Crystal record: NaMn5F12 (Cmmm)

The starting structure is that of LiCu5F12 (Cmmm), with Cu replaced by Mn, and Li replaced by Na.

Method
VASP relaxed the atoms and the lattice in PBE+U, with PBE PAW potentials (F, Na_pv, Mn_pv), a 520 eV cutoff, Gaussian smearing of 0.05 eV, U = 3.9 eV on Mn d and 5×5×2 k-points along the computed cell's own vectors. r2SCAN was run once at that geometry, with no U, from the same starting spins. The spins are collinear and spin–orbit coupling is left out, so no moment has an orbital part. An atom's moment is the part within a sphere round it, so the atoms' moments needn't add up to the cell's. In a test, such moments on V to Ni lay typically 0.2 to 0.4 μB from measured ordered moments. In a test, a search of spin orders like the one below ended with antiparallel spins for three in four known antiferromagnets, and with parallel ones for seven in eight ferromagnets.

Computing times, on virtual CPUs of a shared server
Method | k-points | Work | Runs | Total CPU time
PBE+U (VASP) | 5×5×2 | 1 cell of 18 atoms, relaxed | 5 | 2.7 h
r2SCAN (VASP) | 5×5×2 | 1 cell of 18 atoms, fixed geometry | 1 | 3.3 h
A total includes any relaxation, mostly from another method's geometry, and further runs for band edges, spin states, other properties or references, whose cells and meshes can differ.

In a metal, r2SCAN tends to overstate moments. The PBE+U formation energy is against the pure elements, each relaxed by the same method but with no U on Mn. It includes the fitted corrections of Wang et al. (2021) that the Materials Project uses: −0.462 eV for each F and −1.668 eV for each Mn. In a test on known compounds, such values lay typically 0.05 eV per atom from measured enthalpies, and over 0.18 in one case of ten. It doesn't show whether the crystal is stable against other compounds.

Results
Net spin moment of the 18-atom cell: PBE+U gives 24.00 μB, r2SCAN gives 24.00 μB
Formation energy: PBE+U gives −2.939 eV/atom
Volume: PBE+U gives 13.55 Å³ per atom

In PBE+U the state given has parallel spins, and no gap or one of under 0.1 eV. Its spins started with sizes of 5 μB on Mn. The crystal was first relaxed from a start with parallel spins, and two other patterns of signs were then tried at that geometry. The first state is the one given. The nearest other had antiparallel spins that don't cancel, with a net moment of 4.34 μB for this cell, and lay 64 meV per atom of Mn above it. An order that wasn't tried may lie lower. The relaxation kept the symmetry of the atoms and their starting spins. Any distortions of under 0.02 Å were then averaged out.

Structure
The crystal is orthorhombic, Cmmm (No. 65), with a = 6.921 Å, b = 7.072 Å, c = 9.964 Å. These and the sites are of the conventional cell, and the computed one has 18 atoms.

Element | Site | Position | Spin moment in PBE+U (μB) | Spin moment in r2SCAN (μB)
F | 4h | 0.1921, 0, 1/2 | 0.04 | 0.06
F | 8o | 0.2102, 0, 0.1834 | 0.00 | 0.03
F | 8n | 0, 0.3047, 0.3336 | 0.04 | 0.07
F | 4i | 0, 0.3173, 0 | 0.04 | 0.06
Na | 2a | 0, 0, 0 | 0.00 | 0.00
Mn | 4k | 0, 0, 0.3312 | 4.60 | 4.52
Mn | 4l | 0, 1/2, 0.1652 | 4.45 | 4.38
Mn | 2c | 0, 1/2, 1/2 | 4.67 | 4.61